Sr2Ca2As2O (Cmm2)

Sr2Ca2As2O was derived from Sr4Bi2O (I4/mmm) by replacing Bi by As, then making a 2 + 2 superlattice of Sr and Ca (110) planes (on the ordered crystal's own axes).

Structure relaxed by r2SCAN in the program VASP. Also run on that structure: the hybrid HSE06@PBE (GPAW). Relaxed separately: PBEsol (VASP) and the machine-learned potential MACE-MPA-0+D3(BJ).

Computing times, on virtual CPUs of a shared Intel Xeon server
Method | k-points | One run
r2SCAN (VASP) | 4×4×4 | not given
PBEsol (VASP) | 4×4×4 | not given
mBJ (VASP) | 4×4×4 | not given
HSE06@PBE (GPAW) | 3×2×3 | 6 min on 8 CPUs
MACE-MPA-0+D3(BJ) | n/a | under 1 s on 1 CPU
One run is the wall time to compute the 14-atom cell from scratch, at fixed geometry with those k-points, plus any analysis of its bands, orbitals and charges, which differs between methods.

The crystal is orthorhombic, Cmm2 (No. 35), with a = 6.638 Å, b = 15.907 Å, c = 6.682 Å. Its sites are O 2a (0, 0, 0.014), 2b (0, 1/2, 0.484); Ca 4e (0, 0.1722, 0.018), 4d (0.250, 0, 0.249); Sr 4e (0, 0.3270, 0.494), 4d (0.249, 0, 0.750); As 4e (0, 0.3610, 0.003), 4e (0, 0.1338, 0.488).

Property | Method and value
Band gap (eV) | r2SCAN gives 1.59, HSE06@PBE gives 2.06, PBEsol gives 1.11
Formation energy (eV/atom) | r2SCAN gives −1.892, PBEsol gives −1.686, MACE-MPA-0+D3(BJ) gives −1.757
Volume per atom (Å³) | r2SCAN gives 25.20, PBEsol gives 24.55, MACE-MPA-0+D3(BJ) gives 24.76
Harmonic-mean electron mass (m_e) | r2SCAN gives 0.303, PBEsol gives 0.261
Harmonic-mean hole mass (m_e) | r2SCAN gives 0.41, PBEsol gives 0.34

In r2SCAN the gap is indirect; the valence edge is mainly As p; the conduction edge is mainly Ca d and Sr d.

At 0 K, MACE-MPA-0+D3(BJ) finds a vibration that is very soft or unstable.